Relaxed structures: CsLiCdO2

Films of CsLiCdO2 with (010) faces were cut to different thicknesses. Each has the bulk's composition, and bare surfaces. Indices refer to the conventional cell of the ordered crystal (P-1). The in-plane lattice was held at the bulk's, and all atoms relaxed.

CsLiCdO2 (started in P-1), relaxed in PBEsol (doubtful: it relaxed to a cell whose proportions differ from the given one's by over 8%):
{"group": "C2/m", "cell": {"a": 11.488, "b": 3.654, "c": 8.295, "beta": 101.87}, "sites": [["Cd", "4i", 0.0474, 0, 0.676], ["Cs", "4i", 0.1598, 0.5, 0.1464], ["Li", "4i", 0.1877, 0.5, 0.5445], ["O", "4i", 0.135, 0.5, 0.7771], ["O", "4i", 0.1392, 0, 0.4472]]}

CsLiCdO2 (P-1), relaxed in r2SCAN:
{"group": "P-1", "cell": {"a": 3.681, "b": 6.052, "c": 8.384, "alpha": 79.06, "beta": 89.95, "gamma": 72.3}, "sites": [["Cd", "2i", 0.0471, 0.4053, 0.674], ["Cs", "2i", 0.3401, 0.8187, 0.854], ["Li", "2i", 0.3113, 0.8775, 0.4557], ["O", "2i", 0.1395, 0.2212, 0.4488], ["O", "2i", 0.3682, 0.7648, 0.2254]]}

The (010) surface of CsLiCdO2 (P-1), 5.6 Å film, relaxed in HSE06:
10
Lattice="3.6794 0.001 0 -0.013 8.4135 0 0 0 17.5549" pbc="T T F"
Cd 0.915 3.502 6.867
O 2.755 2.514 7.145
Cs 2.752 8.119 7.204
O 0.914 5.53 7.564
Li 2.754 5.21 8.082
Li 0.914 5.601 9.473
O 2.754 5.282 9.991
Cs 0.916 2.693 10.351
O 0.914 8.298 10.41
Cd 2.754 7.31 10.688

The (010) surface of CsLiCdO2 (P-1), 5.6 Å film, relaxed in PBEsol:
10
Lattice="3.6537 0.0001 0 -0.015 8.2952 0 0 0 17.5549" pbc="T T F"
Cd 0.906 3.478 6.882
O 2.733 2.513 7.275
Cs 2.728 7.994 7.297
O 0.907 5.509 7.561
Li 2.734 5.093 8.075
Li 0.907 5.566 9.48
O 2.734 5.149 9.994
Cs 0.912 2.665 10.257
O 0.907 8.145 10.28
Cd 2.734 7.18 10.673

The (010) surface of CsLiCdO2 (P-1), 5.6 Å film, relaxed in r2SCAN:
10
Lattice="3.6817 0.0006 0 -0.0141 8.3849 0 0 0 17.5549" pbc="T T F"
Cd 0.914 3.517 6.864
O 2.755 2.577 7.297
Cs 2.751 8.085 7.31
O 0.914 5.544 7.565
Li 2.755 5.144 8.08
Li 0.914 5.631 9.475
O 2.755 5.231 9.99
Cs 0.918 2.689 10.244
O 0.915 8.197 10.258
Cd 2.756 7.258 10.691

The (010) surface of CsLiCdO2 (P-1), 11.2 Å film, relaxed in HSE06:
20
Lattice="3.6794 0.001 0 -0.013 8.4135 0 0 0 23.1762" pbc="T T F"
Cd 0.915 3.649 6.652
O 2.755 2.729 7.149
Cs 2.751 8.029 7.421
O 0.915 5.543 7.631
Li 2.755 5.063 8.177
Li 0.915 5.875 9.522
Cs 0.917 2.58 9.779
O 0.914 8.03 10.021
O 2.755 5.196 10.097
Cd 2.754 7.367 10.958
Cd 2.755 4.644 12.218
O 2.755 6.815 13.079
O 0.916 3.98 13.155
Cs 0.926 1.016 13.397
Li 0.915 6.134 13.654
Li 2.755 6.948 14.999
O 0.915 6.467 15.545
Cs 2.759 3.982 15.755
O 2.767 0.868 16.027
Cd 0.915 8.361 16.524

The (010) surface of CsLiCdO2 (P-1), 11.2 Å film, relaxed in PBEsol:
20
Lattice="3.6537 0.0001 0 -0.015 8.2952 0 0 0 23.1762" pbc="T T F"
Cd 0.907 3.576 6.683
O 2.734 2.672 7.254
Cs 2.731 7.902 7.475
O 0.906 5.479 7.639
Li 2.733 4.937 8.172
Li 0.906 5.799 9.539
Cs 0.908 2.541 9.801
O 0.906 7.905 9.984
O 2.733 5.093 10.096
Cd 2.733 7.278 10.969
Cd 2.735 4.563 12.207
O 2.735 6.748 13.08
O 0.908 3.936 13.192
Cs 0.921 1.004 13.375
Li 0.908 6.041 13.637
Li 2.734 6.903 15.005
O 0.908 6.362 15.538
Cs 2.737 3.939 15.701
O 2.749 0.874 15.922
Cd 0.908 8.265 16.494

The (010) surface of CsLiCdO2 (P-1), 11.2 Å film, relaxed in r2SCAN:
20
Lattice="3.6817 0.0006 0 -0.0141 8.3849 0 0 0 23.1762" pbc="T T F"
Cd 0.915 3.642 6.653
O 2.756 2.744 7.214
Cs 2.753 8.012 7.445
O 0.915 5.54 7.63
Li 2.756 5.022 8.166
Li 0.914 5.873 9.523
Cs 0.916 2.576 9.79
O 0.914 7.985 10.005
O 2.755 5.177 10.086
Cd 2.755 7.347 10.97
Cd 2.756 4.622 12.206
O 2.756 6.792 13.09
O 0.915 3.983 13.172
Cs 0.928 1.008 13.386
Li 0.915 6.096 13.653
Li 2.756 6.947 15.01
O 0.915 6.428 15.546
Cs 2.758 3.957 15.731
O 2.77 0.84 15.962
Cd 0.915 8.326 16.524

The (010) surface of CsLiCdO2 (P-1), 16.9 Å film, relaxed in HSE06:
30
Lattice="3.6794 0.001 0 -0.013 8.4135 0 0 0 28.7974" pbc="T T F"
Cd 0.916 3.657 6.648
O 2.755 2.74 7.153
Cs 2.751 8.038 7.415
O 0.915 5.567 7.594
Li 2.755 5.077 8.145
Li 0.914 5.907 9.491
Cs 0.917 2.574 9.779
O 0.914 8.025 10.041
O 2.755 5.227 10.051
Cd 2.754 7.373 10.983
Cd 2.756 4.671 12.15
O 0.916 4.005 13.089
O 2.755 6.787 13.121
Cs 0.926 0.945 13.373
Li 0.916 6.104 13.712
Li 2.755 7.105 15.085
Cs 2.758 3.85 15.424
O 2.768 0.79 15.709
O 0.916 6.421 15.676
Cd 0.928 0.125 16.648
Cd 0.917 5.835 17.815
O 0.916 7.982 18.746
O 2.757 5.183 18.757
Cs 2.767 2.221 19.018
Li 2.757 7.302 19.307
Li 0.916 8.132 20.652
O 2.756 7.642 21.203
Cs 0.92 5.171 21.382
O 0.928 2.056 21.644
Cd 2.768 1.138 22.149

The (010) surface of CsLiCdO2 (P-1), 16.9 Å film, relaxed in PBEsol:
30
Lattice="3.6537 0.0001 0 -0.015 8.2952 0 0 0 28.7974" pbc="T T F"
Cd 0.909 3.582 6.688
O 2.735 2.679 7.262
Cs 2.733 7.907 7.495
O 0.908 5.496 7.622
Li 2.735 4.946 8.157
Li 0.908 5.814 9.528
Cs 0.91 2.53 9.809
O 0.908 7.896 10.028
O 2.735 5.111 10.068
Cd 2.735 7.269 11.013
Cd 2.735 4.568 12.157
O 0.908 3.931 13.137
O 2.735 6.695 13.136
Cs 0.921 0.931 13.369
Li 0.908 6.001 13.701
Li 2.734 7.021 15.097
Cs 2.736 3.796 15.429
O 2.749 0.796 15.66
O 0.907 6.327 15.661
Cd 0.922 0.159 16.64
Cd 0.907 5.753 17.784
O 0.907 7.911 18.73
O 2.734 5.126 18.769
Cs 2.747 2.197 18.988
Li 2.734 7.208 19.269
Li 0.906 8.077 20.641
O 2.733 7.526 21.175
Cs 0.909 5.115 21.303
O 0.921 2.047 21.535
Cd 2.748 1.145 22.109

The (010) surface of CsLiCdO2 (P-1), 16.9 Å film, relaxed in r2SCAN:
30
Lattice="3.6817 0.0006 0 -0.0141 8.3849 0 0 0 28.7974" pbc="T T F"
Cd 0.916 3.648 6.647
O 2.757 2.752 7.213
Cs 2.753 8.022 7.447
O 0.915 5.56 7.598
Li 2.756 5.035 8.136
Li 0.915 5.895 9.496
Cs 0.916 2.572 9.789
O 2.756 5.204 10.044
O 0.915 7.983 10.028
Cd 2.756 7.349 10.996
Cd 2.756 4.643 12.145
O 0.916 3.994 13.104
O 2.756 6.761 13.132
Cs 0.928 0.949 13.356
Li 0.915 6.074 13.709
Li 2.756 7.089 15.089
Cs 2.758 3.83 15.441
O 2.77 0.784 15.693
O 0.915 6.402 15.665
Cd 0.929 0.136 16.652
Cd 0.916 5.815 17.802
O 2.757 5.18 18.769
O 0.915 7.959 18.753
Cs 2.769 2.206 19.009
Li 2.756 7.268 19.302
Li 0.915 8.129 20.661
O 2.756 7.604 21.199
Cs 0.918 5.142 21.351
O 0.929 2.026 21.584
Cd 2.77 1.13 22.151

The (010) surface of CsLiCdO2 (P-1), 22.5 Å film, relaxed in HSE06:
40
Lattice="3.6794 0.001 0 -0.013 8.4135 0 0 0 34.4186" pbc="T T F"
Cd 0.916 3.657 6.628
O 2.756 2.74 7.133
Cs 2.751 8.035 7.394
O 0.915 5.566 7.578
Li 2.755 5.075 8.129
Li 0.915 5.908 9.473
Cs 0.918 2.577 9.759
O 2.755 5.229 10.036
O 0.914 8.029 10.015
Cd 2.754 7.38 10.96
Cd 2.756 4.675 12.134
O 0.917 4.009 13.076
O 2.755 6.799 13.097
Cs 0.926 0.938 13.377
Li 0.916 6.113 13.689
Li 2.755 7.123 15.065
Cs 2.758 3.844 15.409
O 0.916 6.452 15.635
O 2.768 0.788 15.725
Cd 0.928 0.136 16.672
Cd 0.917 5.858 17.746
O 2.757 5.207 18.694
O 0.916 7.955 18.784
Cs 2.766 2.15 19.009
Li 2.756 7.285 19.353
Li 0.916 8.294 20.73
Cs 0.919 5.055 21.041
O 0.929 1.984 21.342
O 2.756 7.609 21.321
Cd 2.768 1.319 22.285
Cd 2.757 7.028 23.459
O 2.77 0.765 24.383
O 0.918 6.378 24.403
Cs 0.928 3.417 24.659
Li 0.93 0.085 24.945
Li 2.769 0.919 26.29
O 0.93 0.428 26.841
Cs 2.76 6.373 27.024
O 2.769 3.255 27.285
Cd 0.929 2.336 27.79

The (010) surface of CsLiCdO2 (P-1), 22.5 Å film, relaxed in PBEsol:
40
Lattice="3.6537 0.0001 0 -0.015 8.2952 0 0 0 34.4186" pbc="T T F"
Cd 0.907 3.55 6.691
O 2.734 2.647 7.264
Cs 2.731 7.879 7.49
O 0.907 5.465 7.624
Li 2.734 4.918 8.158
Li 0.907 5.789 9.528
Cs 0.909 2.505 9.813
O 0.907 7.873 10.02
O 2.734 5.088 10.07
Cd 2.734 7.252 11.007
Cd 2.735 4.549 12.159
O 0.908 3.913 13.142
O 2.735 6.685 13.13
Cs 0.921 0.906 13.389
Li 0.908 5.988 13.693
Li 2.734 7.018 15.095
Cs 2.736 3.774 15.431
O 0.908 6.335 15.637
O 2.749 0.776 15.694
Cd 0.922 0.151 16.68
Cd 0.909 5.758 17.738
O 2.735 5.132 18.725
O 0.908 7.869 18.781
Cs 2.748 2.135 18.987
Li 2.735 7.185 19.324
Li 0.908 8.216 20.725
Cs 0.91 5.003 21.029
O 0.923 1.996 21.276
O 2.735 7.519 21.289
Cd 2.749 1.359 22.259
Cd 2.736 6.952 23.412
O 2.75 0.821 24.349
O 0.909 6.331 24.399
Cs 0.922 3.404 24.606
Li 0.924 0.12 24.89
Li 2.75 0.991 26.26
O 0.924 0.444 26.795
Cs 2.738 6.325 26.928
O 2.75 3.262 27.154
Cd 0.923 2.358 27.728

The (010) surface of CsLiCdO2 (P-1), 22.5 Å film, relaxed in r2SCAN:
40
Lattice="3.6817 0.0006 0 -0.0141 8.3849 0 0 0 34.4186" pbc="T T F"
Cd 0.915 3.632 6.629
O 2.756 2.735 7.196
Cs 2.753 8.005 7.426
O 0.915 5.542 7.583
Li 2.756 5.019 8.121
Li 0.915 5.884 9.479
Cs 0.916 2.561 9.771
O 2.756 5.195 10.03
O 0.914 7.974 10.003
Cd 2.755 7.345 10.974
Cd 2.757 4.637 12.13
O 0.916 3.989 13.092
O 2.756 6.763 13.11
Cs 0.927 0.936 13.363
Li 0.916 6.075 13.685
Li 2.756 7.1 15.07
Cs 2.759 3.822 15.426
O 0.915 6.424 15.627
O 2.77 0.777 15.71
Cd 0.929 0.139 16.677
Cd 0.917 5.833 17.741
O 2.758 5.196 18.708
O 0.916 7.933 18.791
Cs 2.769 2.151 18.992
Li 2.757 7.258 19.348
Li 0.916 8.283 20.734
Cs 0.918 5.037 21.056
O 0.93 1.984 21.326
O 2.757 7.595 21.309
Cd 2.77 1.336 22.289
Cd 2.758 7.014 23.444
O 2.772 0.779 24.389
O 0.917 6.383 24.415
Cs 0.929 3.411 24.647
Li 0.931 0.089 24.939
Li 2.771 0.954 26.298
O 0.931 0.431 26.836
Cs 2.76 6.353 26.993
O 2.771 3.238 27.222
Cd 0.93 2.341 27.79
